Relaxed structures: PtAgCu5Al

Films of PtAgCu5Al with (11-20) faces were cut to different thicknesses. Each has the bulk's composition, and bare surfaces. The in-plane lattice was held at the bulk's, and all atoms relaxed.

PtAgCu5Al (R3m), relaxed in PBEsol:
{"group": "R3m", "cell": {"a": 4.158, "c": 20.622}, "sites": [["Ag", "3a", 0, 0, 0.2495], ["Al", "3a", 0, 0, 0], ["Cu", "3a", 0, 0, 0.1194], ["Cu", "3a", 0, 0, 0.3761], ["Cu", "3a", 0, 0, 0.6314], ["Cu", "3a", 0, 0, 0.7516], ["Cu", "3a", 0, 0, 0.8727], ["Pt", "3a", 0, 0, 0.4992]]}

The (11-20) surface of PtAgCu5Al (R3m), 4.2 Å film, relaxed in r2SCAN:
16
Lattice="7.3209 0.0035 0 -2.384 6.8267 0 0 0 15.0789" pbc="T T F"
Ag 1.197 1.732 6.296
Cu 1.043 4.439 6.416
Cu -1.132 5.878 6.422
Cu 6.038 0.761 6.455
Cu 3.879 2.563 6.492
Al -1.159 3.363 6.643
Cu 3.815 5.084 6.615
Pt 3.598 0.086 6.786
Pt 2.406 3.5 8.293
Al -2.351 6.776 8.436
Cu 5.007 1.67 8.464
Cu 4.846 4.175 8.624
Cu 2.687 5.976 8.587
Cu 2.235 1.026 8.663
Cu 0.06 2.465 8.657
Ag 0.005 5.145 8.783

The (11-20) surface of PtAgCu5Al (R3m), 4.2 Å film, relaxed in PBEsol:
16
Lattice="7.2812 0 0 -2.3743 6.799 0 0 0 15.0789" pbc="T T F"
Ag 1.202 1.711 6.351
Cu 1.081 4.426 6.376
Cu -1.143 5.835 6.39
Cu 6.001 0.764 6.488
Cu 3.85 2.566 6.484
Al -1.118 3.331 6.648
Cu 3.734 5.076 6.603
Pt 3.567 0.088 6.784
Pt 2.38 3.488 8.295
Al -2.305 6.73 8.431
Cu 4.921 1.676 8.476
Cu 4.814 4.164 8.591
Cu 2.663 5.966 8.595
Cu 2.268 1.026 8.703
Cu 0.044 2.435 8.689
Ag 0.015 5.11 8.728

The (11-20) surface of PtAgCu5Al (R3m), 6.2 Å film, relaxed in r2SCAN:
24
Lattice="7.3209 0.0035 0 -2.384 6.8267 0 0 0 17.1579" pbc="T T F"
Ag 1.257 1.797 6.345
Cu 1.332 4.407 6.433
Al -1.091 3.445 6.464
Cu -1.198 5.982 6.477
Pt 3.626 0.097 6.567
Cu 6.076 0.881 6.629
Cu 3.86 2.651 6.556
Cu 3.768 5.146 6.694
Cu 2.235 0.826 8.579
Cu 4.73 1.573 8.579
Cu -0.121 2.325 8.579
Pt 2.42 3.406 8.579
Cu 4.917 4.016 8.579
Ag -0.005 5.004 8.579
Cu 2.473 5.976 8.579
Al 4.867 6.611 8.579
Cu 6.076 0.881 10.529
Cu 3.768 5.146 10.464
Pt 3.626 0.097 10.59
Cu 3.86 2.651 10.602
Al -1.091 3.445 10.694
Cu 1.332 4.407 10.725
Cu -1.198 5.982 10.681
Ag 1.257 1.797 10.813

The (11-20) surface of PtAgCu5Al (R3m), 6.2 Å film, relaxed in PBEsol:
24
Lattice="7.2812 0 0 -2.3743 6.799 0 0 0 17.1579" pbc="T T F"
Ag 1.259 1.791 6.367
Cu 1.33 4.389 6.44
Al -1.074 3.433 6.466
Cu -1.196 5.966 6.478
Pt 3.607 0.096 6.576
Cu 6.05 0.875 6.63
Cu 3.834 2.642 6.561
Cu 3.737 5.128 6.694
Cu 2.224 0.814 8.579
Cu 4.692 1.555 8.579
Cu -0.127 2.313 8.579
Pt 2.393 3.382 8.579
Cu 4.881 3.989 8.579
Ag -0.011 4.983 8.579
Cu 2.446 5.937 8.579
Al 4.839 6.573 8.579
Cu 6.05 0.875 10.528
Cu 3.737 5.128 10.464
Pt 3.607 0.096 10.582
Cu 3.834 2.642 10.597
Al -1.074 3.433 10.692
Cu 1.33 4.389 10.718
Cu -1.196 5.966 10.68
Ag 1.259 1.791 10.791

The (11-20) surface of PtAgCu5Al (R3m), 8.3 Å film, relaxed in r2SCAN:
32
Lattice="7.3209 0.0035 0 -2.384 6.8267 0 0 0 19.2368" pbc="T T F"
Ag 1.288 1.628 6.303
Al 6.092 3.349 6.262
Cu 1.033 4.269 6.461
Cu -1.264 5.824 6.51
Pt 1.267 6.753 6.5
Cu 6.031 0.849 6.686
Cu 3.868 2.48 6.68
Cu 3.587 5.132 6.661
Cu -0.03 2.587 8.351
Cu 4.973 4.153 8.434
Cu 2.589 0.998 8.511
Pt 2.437 3.563 8.493
Cu 2.534 6.143 8.64
Al -2.337 6.795 8.644
Ag 0.011 5.223 8.72
Cu 5.031 1.722 8.804
Cu 3.839 5.135 10.433
Ag 1.203 1.81 10.517
Cu 3.726 2.73 10.597
Al -1.145 3.381 10.592
Pt 3.629 0.15 10.744
Cu 1.397 4.411 10.725
Cu 6.165 0.74 10.803
Cu -1.222 6 10.885
Cu 4.779 1.719 12.576
Cu 4.839 4.262 12.551
Cu 2.676 5.893 12.557
Cu -0.072 2.41 12.726
Pt 2.459 3.34 12.737
Cu 2.225 0.856 12.775
Ag 0.096 5.042 12.934
Al 4.9 6.762 12.975

The (11-20) surface of PtAgCu5Al (R3m), 8.3 Å film, relaxed in PBEsol:
32
Lattice="7.2812 0 0 -2.3743 6.799 0 0 0 19.2368" pbc="T T F"
Ag 1.317 1.728 6.337
Al -1.162 3.427 6.355
Cu 1.127 4.344 6.423
Cu -1.214 5.921 6.481
Pt 3.69 0.017 6.571
Cu 6.082 0.882 6.639
Cu 3.867 2.556 6.639
Cu 3.628 5.14 6.714
Cu -0.076 2.477 8.434
Cu 2.464 0.918 8.545
Pt 2.373 3.476 8.486
Cu 4.887 4.071 8.537
Al 4.915 6.681 8.618
Cu 4.9 1.618 8.704
Ag -0.023 5.12 8.652
Cu 2.481 6.017 8.691
Cu 3.668 2.618 10.546
Cu 3.713 5.017 10.533
Ag 1.164 1.721 10.585
Al 6.102 3.281 10.619
Cu 6.074 0.671 10.699
Cu 1.277 4.317 10.691
Pt 3.56 0.077 10.751
Cu -1.263 5.876 10.803
Cu 4.815 1.74 12.523
Cu 4.895 4.281 12.598
Cu 2.679 5.955 12.597
Pt 2.503 3.416 12.666
Cu 2.314 0.945 12.814
Cu -0.026 2.522 12.755
Al 0.025 0.027 12.882
Ag 0.13 5.128 12.9

The (11-20) surface of PtAgCu5Al (R3m), 10.4 Å film, relaxed in r2SCAN:
40
Lattice="7.3209 0.0035 0 -2.384 6.8267 0 0 0 21.3157" pbc="T T F"
Ag 1.273 1.758 6.302
Al -1.138 3.465 6.391
Cu 1.185 4.38 6.407
Cu 3.93 2.569 6.545
Cu -1.155 5.945 6.508
Pt 3.692 0.03 6.622
Cu 6.057 0.931 6.631
Cu 3.712 5.151 6.701
Pt 2.432 3.394 8.429
Cu 2.265 0.827 8.539
Cu -0.164 2.383 8.492
Al 4.87 6.667 8.54
Cu 4.903 4.073 8.589
Cu 4.751 1.598 8.683
Ag 0.023 5.017 8.671
Cu 2.533 5.959 8.699
Pt 3.617 0.167 10.658
Cu 6.139 0.845 10.658
Ag 1.22 1.917 10.658
Cu 3.756 2.753 10.658
Al -1.117 3.437 10.658
Cu 1.6 4.447 10.658
Cu 3.918 5.186 10.658
Cu -1.205 6.143 10.658
Cu 4.751 1.598 12.633
Ag 0.023 5.017 12.644
Cu 2.533 5.959 12.617
Cu 4.903 4.073 12.727
Cu 2.265 0.827 12.777
Cu -0.164 2.383 12.824
Al 4.87 6.667 12.776
Pt 2.432 3.394 12.886
Cu 3.712 5.151 14.615
Pt 3.692 0.03 14.693
Cu 6.057 0.931 14.685
Cu 3.93 2.569 14.771
Cu -1.155 5.945 14.808
Al -1.138 3.465 14.925
Cu 1.185 4.38 14.909
Ag 1.273 1.758 15.014

The (11-20) surface of PtAgCu5Al (R3m), 10.4 Å film, relaxed in PBEsol:
40
Lattice="7.2812 0 0 -2.3743 6.799 0 0 0 21.3157" pbc="T T F"
Ag 1.282 1.764 6.323
Al -1.111 3.464 6.405
Cu 1.217 4.369 6.414
Cu -1.159 5.948 6.508
Pt 3.677 0.041 6.634
Cu 6.042 0.927 6.636
Cu 3.905 2.576 6.562
Cu 3.687 5.136 6.714
Cu 2.25 0.814 8.546
Cu -0.165 2.366 8.505
Pt 2.406 3.369 8.455
Cu 4.867 4.041 8.605
Ag 0.014 4.995 8.649
Al 4.835 6.628 8.554
Cu 4.71 1.574 8.68
Cu 2.499 5.921 8.703
Pt 3.592 0.153 10.658
Cu 6.094 0.844 10.658
Ag 1.216 1.886 10.658
Cu 3.741 2.729 10.658
Al -1.082 3.434 10.658
Cu 1.548 4.416 10.658
Cu 3.865 5.16 10.658
Cu -1.202 6.091 10.658
Cu 4.71 1.574 12.635
Cu 2.499 5.921 12.612
Cu 4.867 4.041 12.711
Ag 0.014 4.995 12.667
Cu 2.25 0.814 12.77
Cu -0.165 2.366 12.811
Al 4.835 6.628 12.762
Pt 2.406 3.369 12.861
Cu 3.687 5.136 14.602
Pt 3.677 0.041 14.682
Cu 6.042 0.927 14.679
Cu 3.905 2.576 14.754
Cu -1.159 5.948 14.808
Al -1.111 3.464 14.911
Cu 1.217 4.369 14.901
Ag 1.282 1.764 14.993
